Monoclinic Mg2Zn3Al2 from first principles

The starting structure is a calculated one from the Alexandria database (agm005556801).

Method
r2SCAN: meta-GGA DFT (our DFT code), gave the structure
PBEsol: plane-wave DFT (our DFT code), relaxed for itself
SevenNet-l3i5: machine-learned potential, relaxed for itself

Computing times, on virtual CPUs of a shared AMD EPYC server
Method | k-points | One run
r2SCAN (our DFT code) | 10×10×6 | 91 s on 1 CPU
r2SCAN (VASP) | 10×10×6 | not given
PBEsol (our DFT code) | 10×10×6 | 55 s on 1 CPU
r2SCAN+D4 (our DFT code) | 10×10×6 | 86 s on 2 CPUs
OFR2 (VASP) | 10×10×6 | not given
HSE12 (our DFT code) | 10×10×6 | 86 s on 8 CPUs
HSE06 (our DFT code) | 10×10×6 | 89 s on 8 CPUs
SevenNet-l3i5 | n/a | under 1 s on 1 CPU
One run is the wall time to compute the 7-atom cell from scratch, at fixed geometry with those k-points, plus any analysis of its bands, orbitals and charges, which differs between methods.

The density of states is a broadened average over interpolated bands, and can be 20% or more from the value at the Fermi level itself.

Structure
data_Mg2Zn3Al2
_symmetry_space_group_name_H-M 'C2/m'
_symmetry_Int_Tables_number 12
_cell_length_a 9.155
_cell_length_b 4.09
_cell_length_c 6.327
_cell_angle_alpha 90
_cell_angle_beta 98.4
_cell_angle_gamma 90
loop_
_atom_site_label
_atom_site_fract_x
_atom_site_fract_y
_atom_site_fract_z
Mg1 0.431 0 0.2656
Al1 0.1473 0 0.4288
Zn1 0 0 0
Zn2 0.7191 0 0.1513

Stability
At 0 K, PBEsol finds no imaginary vibration at the zone centre, though SevenNet-l3i5 finds almost no stiffness against one strain.

Properties
Formation energy (eV/atom): r2SCAN gives 0.009, PBEsol gives 0.001, SevenNet-l3i5 gives −0.026
Volume per atom (Å³): r2SCAN gives 16.74, PBEsol gives 16.68, SevenNet-l3i5 gives 17.44
Bulk modulus (GPa): PBEsol gives 66
Density of states at E_F (states/eV per atom): r2SCAN gives 0.29, PBEsol gives 0.31
Shear modulus (GPa): PBEsol gives 25
Debye temperature from elasticity (K): PBEsol gives 314
Highest phonon at Γ (cm⁻¹): PBEsol gives 279, SevenNet-l3i5 gives 275

It has no band gap in r2SCAN. It has none in HSE12 or HSE06 either.